Trigonal ScBi2AlO6 from first principles

The starting structure is that of LaAlO3 (R-3c), with half of the Al replaced by Sc and La replaced by Bi in one ordered arrangement.

Method
The geometry is from PBEsol (VASP, 520 eV cutoff) under symmetry constraints. Single-point runs followed with the hybrid HSE06 (VASP) and mBJ (VASP). Values from the machine-learned potential MACE-MPA-0 follow a separate relaxation.

Computing times, on virtual CPUs of a shared server
Method | k-points | Work | Runs | Total CPU time
PBEsol (VASP) | 6×6×6 | 4 cells of 10 atoms, relaxed, some with phonons, elastic constants and permittivity | 101 | 13 h
mBJ (VASP) | 6×6×6 | 4 cells of 10 atoms, fixed geometry | 13 | 54 min
HSE06 (VASP) | 3×3×3 | 4 cells of 10 atoms, fixed geometry | 4 | 88 min
MACE-MPA-0 | n/a | 4 cells of 10 atoms, relaxed, some with phonons and elastic constants | 116 | 1.8 min
This crystal was computed as one of a series. A total includes any relaxation, mostly from another method's geometry, and further runs for band edges, spin states, other properties or references, whose cells and meshes can differ.

The HSE06 k-mesh misses a band edge, which was reached by a step of 0.88 eV along the PBEsol bands. Spin-orbit coupling is left out of the properties listed below, though the crystal holds Bi.

Properties
Property | Method and value
Band gap (eV) | PBEsol gives 2.61, HSE06 gives 3.85, mBJ gives 3.55
Formation energy (eV/atom) | PBEsol gives −2.317, MACE-MPA-0 gives −2.347
Volume per atom (Å³) | PBEsol gives 12.08, MACE-MPA-0 gives 12.76
Mean static permittivity | PBEsol gives 63.0
Bulk modulus (GPa) | PBEsol gives 127, MACE-MPA-0 gives 100
Harmonic-mean hole mass (m_e) | PBEsol gives 1.30
Mean electronic permittivity | PBEsol gives 6.52
Shear modulus (GPa) | PBEsol gives 78, MACE-MPA-0 gives 65
Debye temperature from elasticity (K) | PBEsol gives 448, MACE-MPA-0 gives 413

In PBEsol the gap is nearly direct; the valence edge is mainly O p.

Stability
At 0 K, PBEsol finds no imaginary vibration at the zone centre.

Structure
The crystal is trigonal, R-3 (No. 148, hexagonal axes), with a = 5.621 Å, c = 13.244 Å. Its sites are O 18f (0.1076, 0.3652, 0.0789); Al 3b (0, 0, 1/2); Sc 3a (0, 0, 0); Bi 6c (0, 0, 0.2721). Sc has 6 O at 2.10 Å; Al has 6 O at 1.92 Å; Bi has 6 O at 2.40 to 2.41 Å.